Relaxed structures: KNCO

Films of KNCO with (11-20) faces were cut to different thicknesses. Each has the bulk's composition, and bare surfaces. The in-plane lattice was held at the bulk's, and all atoms relaxed.

KNCO (R3m), relaxed in r2SCAN+rVV10 (our DFT code):
{"group": "R3m", "cell": {"a": 4.083, "c": 15.953}, "sites": [["C", "3a", 0, 0, 0.0016], ["K", "3a", 0, 0, 0.5033], ["N", "3a", 0, 0, 0.9273], ["O", "3a", 0, 0, 0.0779]]}

KNCO (R3m), relaxed in BLYP (SIESTA):
{"group": "R3m", "cell": {"a": 4.288, "c": 15.932}, "sites": [["C", "3a", 0, 0, 0.0016], ["K", "3a", 0, 0, 0.5032], ["N", "3a", 0, 0, 0.9247], ["O", "3a", 0, 0, 0.0804]]}

The (11-20) surface of KNCO (R3m), 6.2 Å film, relaxed in HSE06 (our DFT code):
12
Lattice="7.2088 0.0224 0 -2.318 5.3763 0 0 0 17.1517" pbc="T T F"
N 3.441 2.061 6.551
C 2.424 2.659 6.6
K 5.996 2.808 6.596
O 1.378 3.271 6.659
C -0.008 0.092 8.576
K 3.591 0.055 8.576
O 6.287 0.91 8.576
N -1.438 4.691 8.576
O 1.378 3.271 10.492
N 3.441 2.061 10.6
C 2.424 2.659 10.552
K 5.996 2.808 10.556

The (11-20) surface of KNCO (R3m), 6.2 Å film, relaxed in PBEsol (our DFT code):
12
Lattice="7.1404 0 0 -2.3126 5.3292 0 0 0 17.1517" pbc="T T F"
N 3.413 1.998 6.582
C 2.393 2.615 6.635
K 5.924 2.776 6.616
O 1.347 3.244 6.695
K 3.561 0.039 8.576
C -0.007 0.106 8.576
O 6.218 0.914 8.576
N -1.429 4.643 8.576
C 2.393 2.615 10.517
K 5.924 2.776 10.536
O 1.347 3.244 10.457
N 3.413 1.998 10.57

The (11-20) surface of KNCO (R3m), 6.2 Å film, relaxed in r2SCAN (our DFT code):
12
Lattice="7.1546 -0.0154 0 -2.3287 5.3426 0 0 0 17.1517" pbc="T T F"
N 3.404 1.961 6.572
K 5.919 2.816 6.597
C 2.39 2.57 6.658
O 1.349 3.194 6.746
K 3.605 -0.003 8.576
C -0.005 0.172 8.576
O 6.238 0.961 8.576
N -1.453 4.721 8.576
O 1.349 3.194 10.406
C 2.39 2.57 10.494
N 3.404 1.961 10.58
K 5.919 2.816 10.555

The (11-20) surface of KNCO (R3m), 6.2 Å film, relaxed in r2SCAN+rVV10 (our DFT code):
12
Lattice="7.1066 -0.0775 0 -2.3595 5.3177 0 0 0 17.1517" pbc="T T F"
N 3.358 1.869 6.58
K -1.265 2.872 6.601
C 2.35 2.485 6.685
O 1.315 3.116 6.789
C -0.003 0.231 8.576
O 6.196 0.962 8.576
N -1.49 4.747 8.576
K 1.251 5.256 8.576
O 1.315 3.116 10.362
C 2.35 2.485 10.467
N 3.358 1.869 10.572
K -1.265 2.872 10.551

The (11-20) surface of KNCO (R3m), 6.2 Å film, relaxed in BLYP (SIESTA):
12
Lattice="7.2604 0.1043 0 -2.2736 5.4004 0 0 0 17.1517" pbc="T T F"
N 3.52 2.094 6.516
C 2.47 2.726 6.572
K 6.082 2.884 6.556
O 1.394 3.368 6.637
C -0.017 0.086 8.576
K 3.627 0.078 8.576
O 6.304 1.02 8.576
N -1.374 4.674 8.576
O 1.394 3.368 10.515
N 3.52 2.094 10.636
C 2.47 2.726 10.58
K 6.082 2.884 10.595

The (11-20) surface of KNCO (R3m), 8.3 Å film, relaxed in HSE06 (our DFT code):
16
Lattice="7.2088 0.0224 0 -2.318 5.3763 0 0 0 19.2275" pbc="T T F"
N 3.437 2.085 6.498
C 2.424 2.689 6.555
O 1.382 3.306 6.625
K 6.012 2.75 6.664
K 3.561 0.076 8.448
C -0.013 0.035 8.621
O 6.283 0.856 8.634
N -1.442 4.635 8.604
N 3.322 1.958 10.624
C 2.433 2.734 10.606
O 1.519 3.533 10.594
K 6.006 2.776 10.78
K 3.566 0.051 12.564
O 6.145 0.629 12.602
N -1.326 4.762 12.729
C 4.87 5.388 12.673

The (11-20) surface of KNCO (R3m), 8.3 Å film, relaxed in PBEsol (our DFT code):
16
Lattice="7.1404 0 0 -2.3126 5.3292 0 0 0 19.2275" pbc="T T F"
N 3.408 2.033 6.542
C 2.393 2.657 6.596
K 5.945 2.704 6.697
O 1.351 3.292 6.66
K 3.524 0.067 8.466
C -0.013 0.033 8.637
N -1.431 4.573 8.62
O 6.212 0.842 8.65
N 3.296 1.909 10.607
C 2.401 2.698 10.59
O 1.485 3.506 10.577
K 5.938 2.732 10.761
K 3.531 0.039 12.531
O 6.077 0.628 12.568
C 4.806 5.321 12.632
N -1.318 4.697 12.686

The (11-20) surface of KNCO (R3m), 8.3 Å film, relaxed in r2SCAN (our DFT code):
16
Lattice="7.1546 -0.0154 0 -2.3287 5.3426 0 0 0 19.2275" pbc="T T F"
N 3.403 1.997 6.509
C 2.4 2.615 6.641
K 5.952 2.722 6.658
O 1.367 3.244 6.78
K 3.543 0.06 8.499
C -0.023 0.065 8.624
O 6.222 0.858 8.632
N -1.466 4.619 8.609
N 3.275 1.94 10.619
C 2.39 2.728 10.604
O 1.48 3.537 10.595
K 5.956 2.723 10.728
O 6.109 0.566 12.448
K 3.539 0.058 12.57
C 4.813 5.279 12.586
N -1.339 4.676 12.718

The (11-20) surface of KNCO (R3m), 8.3 Å film, relaxed in r2SCAN+rVV10 (our DFT code):
16
Lattice="7.1066 -0.0775 0 -2.3595 5.3177 0 0 0 19.2275" pbc="T T F"
N 3.356 1.914 6.518
C 2.366 2.535 6.716
K -1.219 2.755 6.655
O 1.346 3.166 6.92
K 3.525 0.035 8.542
C -0.03 0.09 8.616
O 6.171 0.825 8.614
N -1.51 4.614 8.61
N 3.223 1.916 10.617
C 2.343 2.71 10.611
O 1.438 3.522 10.614
K -1.208 2.733 10.686
O 6.079 0.468 12.307
C 4.74 5.155 12.511
K 3.514 0.058 12.573
N -1.377 4.612 12.709

The (11-20) surface of KNCO (R3m), 8.3 Å film, relaxed in BLYP (SIESTA):
16
Lattice="7.2604 0.1043 0 -2.2736 5.4004 0 0 0 19.2275" pbc="T T F"
N 3.52 2.121 6.448
C 2.473 2.754 6.504
K 6.102 2.825 6.615
O 1.398 3.398 6.571
K 3.596 0.102 8.421
C 7.237 0.14 8.611
O 6.295 0.968 8.633
N -1.376 4.629 8.584
N 3.391 1.981 10.643
C 2.47 2.788 10.616
O 1.528 3.616 10.594
K 6.09 2.854 10.806
K 3.609 0.072 12.612
C 7.24 0.106 12.724
O 6.165 0.75 12.657
N -1.247 4.769 12.78

The (11-20) surface of KNCO (R3m), 10.4 Å film, relaxed in HSE06 (our DFT code):
20
Lattice="7.2088 0.0224 0 -2.318 5.3763 0 0 0 21.3033" pbc="T T F"
N 3.442 2.059 6.509
C 2.429 2.661 6.577
K 6.009 2.762 6.599
O 1.386 3.276 6.659
K 3.569 0.06 8.5
N -1.452 4.653 8.534
C -0.016 0.06 8.564
O 6.285 0.886 8.59
N 3.31 1.919 10.652
C 2.429 2.705 10.652
K 5.983 2.81 10.652
O 1.525 3.516 10.652
C -0.016 0.06 12.74
O 6.285 0.886 12.713
K 3.569 0.06 12.804
N -1.452 4.653 12.769
O 1.386 3.276 14.645
C 2.429 2.661 14.726
K 6.009 2.762 14.704
N 3.442 2.059 14.794

The (11-20) surface of KNCO (R3m), 10.4 Å film, relaxed in PBEsol (our DFT code):
20
Lattice="7.1404 0 0 -2.3126 5.3292 0 0 0 21.3033" pbc="T T F"
N 3.415 1.997 6.564
C 2.399 2.619 6.636
K 5.94 2.721 6.645
O 1.357 3.253 6.718
K 3.534 0.048 8.531
C -0.016 0.066 8.591
O 6.213 0.879 8.619
N -1.441 4.599 8.56
N 3.286 1.873 10.652
C 2.397 2.67 10.652
K 5.911 2.772 10.652
O 1.488 3.488 10.652
C -0.016 0.066 12.712
O 6.213 0.879 12.684
N -1.441 4.599 12.743
K 3.534 0.048 12.772
O 1.357 3.253 14.585
N 3.415 1.997 14.739
C 2.399 2.619 14.667
K 5.94 2.721 14.659

The (11-20) surface of KNCO (R3m), 10.4 Å film, relaxed in r2SCAN (our DFT code):
20
Lattice="7.1546 -0.0154 0 -2.3287 5.3426 0 0 0 21.3033" pbc="T T F"
N 3.418 1.952 6.533
K 5.954 2.733 6.622
C 2.412 2.562 6.683
O 1.376 3.182 6.84
N -1.473 4.66 8.54
K 3.561 0.024 8.551
C -0.024 0.11 8.592
O 6.224 0.905 8.639
N 3.261 1.887 10.652
C 2.375 2.677 10.652
K 5.906 2.801 10.652
O 1.469 3.49 10.652
C -0.024 0.11 12.712
O 6.224 0.905 12.664
K 3.561 0.024 12.753
N -1.473 4.66 12.763
O 1.376 3.182 14.463
C 2.412 2.562 14.62
K 5.954 2.733 14.681
N 3.418 1.952 14.77

The (11-20) surface of KNCO (R3m), 10.4 Å film, relaxed in r2SCAN+rVV10 (our DFT code):
20
Lattice="7.1066 -0.0775 0 -2.3595 5.3177 0 0 0 21.3033" pbc="T T F"
N 3.38 1.865 6.557
K -1.209 2.757 6.653
C 2.385 2.475 6.761
O 1.359 3.097 6.969
K 3.549 -0.015 8.59
C -0.029 0.144 8.619
N -1.515 4.665 8.551
O 6.174 0.879 8.682
N 3.202 1.844 10.652
C 2.316 2.632 10.652
K 5.823 2.763 10.652
O 1.411 3.446 10.652
O 6.174 0.879 12.621
K 3.549 -0.015 12.713
C -0.029 0.144 12.685
N -1.515 4.665 12.753
O 1.359 3.097 14.334
C 2.385 2.475 14.542
N 3.38 1.865 14.746
K -1.209 2.757 14.651

The (11-20) surface of KNCO (R3m), 10.4 Å film, relaxed in BLYP (SIESTA):
20
Lattice="7.2604 0.1043 0 -2.2736 5.4004 0 0 0 21.3033" pbc="T T F"
N 3.525 2.091 6.439
C 2.478 2.725 6.511
K 6.098 2.839 6.526
O 1.404 3.368 6.592
C -0.023 0.061 8.53
K 3.608 0.085 8.459
N -1.383 4.647 8.495
O 6.301 0.998 8.56
N 3.378 1.947 10.652
C 2.465 2.766 10.652
K 6.067 2.89 10.652
O 1.532 3.606 10.652
O 6.301 0.998 12.743
C -0.023 0.061 12.774
K 3.608 0.085 12.844
N -1.383 4.647 12.809
O 1.404 3.368 14.711
C 2.478 2.725 14.793
K 6.098 2.839 14.777
N 3.525 2.091 14.864

The (11-20) surface of KNCO (R3m), 12.5 Å film, relaxed in HSE06 (our DFT code):
24
Lattice="7.2088 0.0224 0 -2.318 5.3763 0 0 0 23.3792" pbc="T T F"
N 3.452 2.06 6.473
C 2.44 2.662 6.547
K 6.021 2.745 6.613
O 1.397 3.277 6.636
K 3.565 0.063 8.455
N -1.447 4.636 8.546
C -0.013 0.04 8.578
O 6.286 0.864 8.607
N 3.296 1.94 10.594
C 2.418 2.73 10.607
O 1.516 3.542 10.622
K 5.982 2.791 10.691
K 3.536 0.091 12.688
C 7.181 0.053 12.772
O 6.279 0.865 12.757
N -1.468 4.617 12.785
N 3.317 1.959 14.833
C 2.432 2.739 14.801
O 1.522 3.541 14.772
K 6.01 2.763 14.924
O 6.161 0.6 16.743
K 3.576 0.045 16.767
C 4.885 5.361 16.832
N -1.311 4.737 16.906

The (11-20) surface of KNCO (R3m), 12.5 Å film, relaxed in PBEsol (our DFT code):
24
Lattice="7.1404 0 0 -2.3126 5.3292 0 0 0 23.3792" pbc="T T F"
N 3.412 2.003 6.545
C 2.396 2.626 6.615
K 5.942 2.703 6.674
O 1.355 3.26 6.695
K 3.529 0.051 8.499
C -0.013 0.042 8.622
O 6.215 0.854 8.646
N -1.436 4.577 8.595
N 3.284 1.894 10.605
C 2.398 2.695 10.617
O 1.491 3.515 10.631
K 5.924 2.746 10.705
K 3.51 0.082 12.674
O 6.218 0.85 12.748
C 7.124 0.03 12.762
N -1.443 4.559 12.774
O 1.488 3.518 14.733
N 3.291 1.913 14.784
C 2.4 2.706 14.758
K 5.943 2.716 14.88
K 3.528 0.038 16.705
O 6.081 0.595 16.685
N -1.315 4.668 16.834
C 4.81 5.29 16.764

The (11-20) surface of KNCO (R3m), 12.5 Å film, relaxed in r2SCAN (our DFT code):
24
Lattice="7.1546 -0.0154 0 -2.3287 5.3426 0 0 0 23.3792" pbc="T T F"
N 3.426 1.947 6.51
K 5.967 2.704 6.645
C 2.423 2.557 6.675
O 1.389 3.176 6.847
K 3.557 0.027 8.531
C -0.018 0.077 8.616
N -1.465 4.629 8.564
O 6.228 0.87 8.663
N 3.25 1.926 10.597
C 2.369 2.719 10.632
K 5.917 2.767 10.69
O 1.465 3.535 10.67
C 7.11 0.04 12.747
K 3.504 0.104 12.689
O 6.207 0.856 12.71
N -1.492 4.605 12.783
O 1.486 3.549 14.716
N 3.277 1.95 14.815
C 2.395 2.74 14.764
K 5.97 2.691 14.849
O 6.131 0.497 16.533
K 3.554 0.04 16.734
C 4.835 5.22 16.705
N -1.316 4.626 16.87

The (11-20) surface of KNCO (R3m), 12.5 Å film, relaxed in r2SCAN+rVV10 (our DFT code):
24
Lattice="7.1066 -0.0775 0 -2.3595 5.3177 0 0 0 23.3792" pbc="T T F"
N 3.398 1.854 6.557
K -1.183 2.717 6.686
C 2.406 2.461 6.786
O 1.384 3.078 7.02
K 3.55 -0.016 8.599
N -1.499 4.628 8.578
C -0.017 0.103 8.651
O 6.184 0.835 8.718
N 3.181 1.9 10.6
C 2.301 2.692 10.662
K 5.83 2.724 10.69
O 1.399 3.507 10.727
C 7.034 -0.005 12.717
K 3.456 0.104 12.689
O 6.132 0.81 12.652
N -1.552 4.598 12.78
C 2.356 2.723 14.728
O 1.451 3.533 14.661
N 3.234 1.93 14.801
K -1.183 2.682 14.78
O 6.117 0.38 16.359
C 4.78 5.081 16.593
K 3.55 0.019 16.694
N -1.335 4.551 16.822

The (11-20) surface of KNCO (R3m), 12.5 Å film, relaxed in BLYP (SIESTA):
24
Lattice="7.2604 0.1043 0 -2.2736 5.4004 0 0 0 23.3792" pbc="T T F"
N 3.526 2.098 6.39
C 2.479 2.731 6.459
K 6.104 2.821 6.526
O 1.404 3.374 6.538
K 3.603 0.088 8.393
C 7.24 0.144 8.53
N -1.378 4.628 8.495
O 6.302 0.975 8.561
N 3.376 1.967 10.576
C 2.465 2.787 10.584
O 1.532 3.627 10.593
K 6.077 2.866 10.678
K 3.583 0.114 12.701
C 7.232 0.139 12.795
O 6.299 0.979 12.786
N -1.391 4.615 12.804
C 2.473 2.792 14.849
O 1.535 3.623 14.818
N 3.389 1.98 14.884
K 6.096 2.841 14.986
O 6.171 0.726 16.841
K 3.61 0.069 16.853
C 4.973 5.484 16.92
N -1.241 4.746 16.989
